Relaxed structures: NbW4Mo

In NbW4Mo, every W atom was replaced by Co, Ru or Ta. Each began in the structure of NbW4Mo, and the atoms and the lattice relaxed within its symmetry.

NbW4Mo (C2/m), relaxed in PBEsol:
{"group": "C2/m", "cell": {"a": 9.493, "b": 4.483, "c": 5.476, "beta": 125.19}, "sites": [["Mo", "2c", 0, 0, 0.5], ["Nb", "2a", 0, 0, 0], ["W", "4i", 0.165, 0.5, 0.8318], ["W", "4i", 0.1684, 0.5, 0.3349]]}

NbW4Mo (C2/m), relaxed in HSE06:
{"group": "C2/m", "cell": {"a": 9.523, "b": 4.497, "c": 5.486, "beta": 125.12}, "sites": [["Mo", "2c", 0, 0, 0.5], ["Nb", "2a", 0, 0, 0], ["W", "4i", 0.1644, 0.5, 0.8312], ["W", "4i", 0.1689, 0.5, 0.3354]]}

NbCo4Mo (C2/m), spin-polarized, relaxed in PBEsol:
{"group": "C2/m", "cell": {"a": 8.23, "b": 3.562, "c": 5.23, "beta": 108.48}, "sites": [["Co", "4i", 0.1736, 0.5, 0.8284], ["Co", "4i", 0.1773, 0.5, 0.347], ["Mo", "2c", 0, 0, 0.5], ["Nb", "2a", 0, 0, 0]]}

NbRu4Mo (C2/m), unstable to distortion according to a learned potential, relaxed in PBEsol:
{"group": "C2/m", "cell": {"a": 9.227, "b": 4.332, "c": 5.362, "beta": 125.34}, "sites": [["Mo", "2c", 0, 0, 0.5], ["Nb", "2a", 0, 0, 0], ["Ru", "4i", 0.1622, 0.5, 0.7948], ["Ru", "4i", 0.1713, 0.5, 0.3023]]}

NbTa4Mo (C2/m), relaxed in PBEsol:
{"group": "C2/m", "cell": {"a": 9.767, "b": 4.585, "c": 5.657, "beta": 125.36}, "sites": [["Mo", "2c", 0, 0, 0.5], ["Nb", "2a", 0, 0, 0], ["Ta", "4i", 0.1616, 0.5, 0.8167], ["Ta", "4i", 0.1719, 0.5, 0.326]]}

NbTa4Mo (C2/m), relaxed in HSE06:
{"group": "C2/m", "cell": {"a": 9.872, "b": 4.57, "c": 5.759, "beta": 125.55}, "sites": [["Mo", "2c", 0, 0, 0.5], ["Nb", "2a", 0, 0, 0], ["Ta", "4i", 0.1592, 0.5, 0.5096], ["Ta", "4i", 0.1734, 0.5, 0.0251]]}

NbTa4Mo (C2/m), held on the lattice of NbW4Mo, relaxed in r2SCAN:
{"group": "C2/m", "cell": {"a": 9.549, "b": 4.507, "c": 5.505, "beta": 125.16}, "sites": [["Mo", "2c", 0, 0, 0.5], ["Nb", "2a", 0, 0, 0], ["Ta", "4i", 0.1619, 0.5, 0.8171], ["Ta", "4i", 0.1716, 0.5, 0.3255]]}

NbTa4Mo (C2/m), held on the lattice of NbW4Mo, relaxed in PBEsol:
{"group": "C2/m", "cell": {"a": 9.493, "b": 4.483, "c": 5.476, "beta": 125.19}, "sites": [["Mo", "2c", 0, 0, 0.5], ["Nb", "2a", 0, 0, 0], ["Ta", "4i", 0.1626, 0.5, 0.8199], ["Ta", "4i", 0.1709, 0.5, 0.3273]]}
